Relaxed structures: BaSrHf2O6

Biaxial strain was applied to BaSrHf2O6 in the (001) plane. Positive strain is tensile. The atoms and the rest of the lattice relaxed, so that the only stress is the imposed one.

BaSrHf2O6 (P4/mmm), -0.8% biaxial strain in the (001) plane, relaxed in PBE (VASP):
{"group": "P4/mmm", "cell": {"a": 4.132, "c": 8.363}, "sites": [["Ba", "1d", 0.5, 0.5, 0.5], ["Hf", "2g", 0, 0, 0.2468], ["O", "1a", 0, 0, 0], ["O", "1b", 0, 0, 0.5], ["O", "4i", 0, 0.5, 0.2439], ["Sr", "1c", 0.5, 0.5, 0]]}

BaSrHf2O6 (P4/mmm), -0.8% biaxial strain in the (001) plane, relaxed in vdW-DF-cx (SIESTA):
{"group": "P4/mmm", "cell": {"a": 4.107, "c": 8.31}, "sites": [["Ba", "1d", 0.5, 0.5, 0.5], ["Hf", "2g", 0, 0, 0.2468], ["O", "1a", 0, 0, 0], ["O", "1b", 0, 0, 0.5], ["O", "4i", 0, 0.5, 0.2435], ["Sr", "1c", 0.5, 0.5, 0]]}

BaSrHf2O6 (P4/mmm), +0.8% biaxial strain in the (001) plane, relaxed in PBE (VASP):
{"group": "P4/mmm", "cell": {"a": 4.199, "c": 8.3}, "sites": [["Ba", "1d", 0.5, 0.5, 0.5], ["Hf", "2g", 0, 0, 0.247], ["O", "1a", 0, 0, 0], ["O", "1b", 0, 0, 0.5], ["O", "4i", 0, 0.5, 0.2442], ["Sr", "1c", 0.5, 0.5, 0]]}

BaSrHf2O6 (P4/mmm), +0.8% biaxial strain in the (001) plane, relaxed in vdW-DF-cx (SIESTA):
{"group": "P4/mmm", "cell": {"a": 4.174, "c": 8.252}, "sites": [["Ba", "1d", 0.5, 0.5, 0.5], ["Hf", "2g", 0, 0, 0.247], ["O", "1a", 0, 0, 0], ["O", "1b", 0, 0, 0.5], ["O", "4i", 0, 0.5, 0.2438], ["Sr", "1c", 0.5, 0.5, 0]]}

BaSrHf2O6 (P4/mmm), +1.6% biaxial strain in the (001) plane, relaxed in PBE (VASP):
{"group": "P4/mmm", "cell": {"a": 4.232, "c": 8.271}, "sites": [["Ba", "1d", 0.5, 0.5, 0.5], ["Hf", "2g", 0, 0, 0.2471], ["O", "1a", 0, 0, 0], ["O", "1b", 0, 0, 0.5], ["O", "4i", 0, 0.5, 0.2443], ["Sr", "1c", 0.5, 0.5, 0]]}

BaSrHf2O6 (P4/mmm), +1.6% biaxial strain in the (001) plane, relaxed in vdW-DF-cx (SIESTA):
{"group": "P4/mmm", "cell": {"a": 4.207, "c": 8.225}, "sites": [["Ba", "1d", 0.5, 0.5, 0.5], ["Hf", "2g", 0, 0, 0.2471], ["O", "1a", 0, 0, 0], ["O", "1b", 0, 0, 0.5], ["O", "4i", 0, 0.5, 0.244], ["Sr", "1c", 0.5, 0.5, 0]]}

BaSrHf2O6 (P4/mmm), +1.6% biaxial strain in the (001) plane, other dimensions held, relaxed in PBE (VASP):
{"group": "P4/mmm", "cell": {"a": 4.232, "c": 8.331}, "sites": [["Ba", "1d", 0.5, 0.5, 0.5], ["Hf", "2g", 0, 0, 0.2469], ["O", "1a", 0, 0, 0], ["O", "1b", 0, 0, 0.5], ["O", "4i", 0, 0.5, 0.2443], ["Sr", "1c", 0.5, 0.5, 0]]}

BaSrHf2O6 (P4/mmm), +1.6% biaxial strain in the (001) plane, other dimensions held, relaxed in vdW-DF-cx (SIESTA):
{"group": "P4/mmm", "cell": {"a": 4.207, "c": 8.28}, "sites": [["Ba", "1d", 0.5, 0.5, 0.5], ["Hf", "2g", 0, 0, 0.247], ["O", "1a", 0, 0, 0], ["O", "1b", 0, 0, 0.5], ["O", "4i", 0, 0.5, 0.244], ["Sr", "1c", 0.5, 0.5, 0]]}
